Magnetic moments of Ca3FeBSi2 (C2/m)

The starting structure is that of Er3FeSi3 (C2/m), with Er replaced by Ca, and the Si on one of its sites replaced by B.

Method
VASP relaxed the atoms and the lattice in PBE, with PBE PAW potentials (B, Si, Ca_pv, Fe_pv), a 520 eV cutoff, Gaussian smearing of 0.1 eV and 7×7×1 k-points along the computed cell's own vectors. The spins are collinear and spin–orbit coupling is left out, so no moment has an orbital part. An atom's moment is the part within a sphere round it, so the atoms' moments needn't add up to the cell's. In a test, such moments on V to Ni lay typically 0.2 to 0.4 μB from measured ordered moments. In a test, a search of spin orders like the one below ended with antiparallel spins for three in four known antiferromagnets, and with parallel ones for seven in eight ferromagnets.

Computing times, on virtual CPUs of a shared server
Method | k-points | Work | Runs | Total CPU time
PBE (VASP) | 7×7×1 | 1 cell of 28 atoms, relaxed | 12 | 7.9 h
A total includes any relaxation, mostly from another method's geometry, and further runs for band edges, spin states, other properties or references, whose cells and meshes can differ.

The PBE formation energy is against the pure elements, each relaxed by the same method, and has no fitted corrections. In a test on known compounds, such values lay typically 0.05 eV per atom from measured enthalpies, and over 0.18 in one case of ten. It doesn't show whether the crystal is stable against other compounds.

Structure
The crystal is monoclinic (C2/m). Its 28-atom cell in extended XYZ format, in Å:
28
Lattice="0 -4.2417 0 5.2996 2.1208 0.0189 0.7959 0 24.7227" pbc="T T T"
B 0.606 -2.121 9.391
B 5.091 -2.121 2.99
B 1.004 0 21.752
B 5.489 0 15.351
Si 1.368 -2.121 5.659
Si 4.329 -2.121 6.721
Si 5.01 0 11.328
Si 0.688 0 1.052
Si 1.766 0 18.02
Si 4.727 0 19.082
Si 5.408 -2.121 23.689
Si 1.086 -2.121 13.413
Ca 4.135 -2.121 9.548
Ca 1.563 -2.121 2.832
Ca 1.984 0 7.722
Ca 3.714 0 4.658
Ca 1.829 0 11.366
Ca 3.869 0 1.014
Ca 4.533 0 21.91
Ca 1.961 0 15.193
Ca 2.382 -2.121 20.083
Ca 4.112 -2.121 17.02
Ca 2.227 -2.121 23.727
Ca 4.267 -2.121 13.376
Fe 0.515 0 4.838
Fe 5.183 0 7.543
Fe 0.913 -2.121 17.199
Fe 5.58 -2.121 19.904

Spin moments in μB, in the same order of atoms:
PBE: −0.04 −0.04 0.04 0.04 −0.04 −0.04 0.00 0.00 0.04 0.04 0.00 0.00 0.01 0.01 0.00 0.00 0.04 0.04 −0.01 −0.01 0.00 0.00 −0.04 −0.04 1.48 1.48 −1.48 −1.48

Results
Net spin moment of the 28-atom cell: PBE gives 0.00 μB
Formation energy: PBE gives −0.202 eV/atom
Volume: PBE gives 19.85 Å³ per atom

In PBE the state given has antiparallel spins that cancel, and no gap or one of under 0.1 eV. Its spins started with sizes of 3 μB on Fe. The cell was doubled to hold this order. The crystal was first relaxed from a start with parallel spins, and two other patterns of signs were then tried at that geometry. The lower lay 6 meV per atom of Fe below the first state, so it was relaxed in its turn and is the one given. The first had parallel spins, with a net moment of 6.55 μB for this cell. So small a difference leaves the true order open. The relaxation kept the symmetry of the atoms and their starting spins. Any distortions of under 0.02 Å were then averaged out.